Relaxed structures: AuSn4

Films of AuSn4 with (110) faces were cut to different thicknesses. Each has the bulk's composition, and bare surfaces. The in-plane lattice was held at the bulk's, and all atoms relaxed.

The (110) surface of AuSn4 (Ccce), 5.8 Å film, relaxed in PBE (Quantum ESPRESSO):
10
Lattice="6.5705 0 0 0 6.8651 0 0 0 18.2873" pbc="T T F"
Sn 1.445 0.124 6.777
Sn 5.269 3.415 7.644
Sn 5.108 0.269 7.793
Au 3.115 5.153 8.165
Sn 2.192 2.532 8.446
Sn 1.093 6.394 9.841
Au 0.171 3.773 10.122
Sn 4.748 1.792 10.494
Sn 4.587 5.512 10.643
Sn 1.84 1.937 11.51

The (110) surface of AuSn4 (Ccce), 8.7 Å film, relaxed in PBE (Quantum ESPRESSO):
15
Lattice="6.5705 0 0 0 6.8651 0 0 0 21.1807" pbc="T T F"
Sn 1.822 0.512 6.815
Sn 5.403 0.421 7.536
Sn 5.624 3.55 7.864
Au 3.441 5.318 8.079
Sn 2.177 2.881 8.636
Sn 1.039 6.125 9.482
Sn 4.51 1.765 10.339
Au 0.129 3.662 10.59
Sn 4.51 5.56 10.842
Sn 1.039 1.199 11.699
Sn 2.177 4.444 12.545
Au 3.441 2.006 13.102
Sn 5.624 3.775 13.317
Sn 5.403 0.039 13.645
Sn 1.822 6.813 14.365

The (110) surface of AuSn4 (Ccce), 11.6 Å film, relaxed in PBE (Quantum ESPRESSO):
20
Lattice="6.5705 0 0 0 6.8651 0 0 0 24.0741" pbc="T T F"
Sn 1.481 0.307 6.747
Sn 5.126 0.304 7.649
Sn 5.379 3.378 7.83
Au 3.187 5.175 7.886
Sn 2.015 2.721 8.527
Sn 1.04 6.144 9.6
Au 6.539 3.61 10.488
Sn 4.239 1.885 10.565
Sn 4.503 5.662 10.563
Sn 1.08 1.338 11.84
Sn 2.205 4.385 12.234
Sn 5.353 0.061 13.511
Sn 5.617 3.838 13.509
Au 3.316 2.113 13.586
Sn 2.246 6.444 14.474
Sn 1.27 3.003 15.547
Au 0.098 0.549 16.188
Sn 4.477 2.346 16.244
Sn 4.73 5.419 16.425
Sn 1.804 5.416 17.327
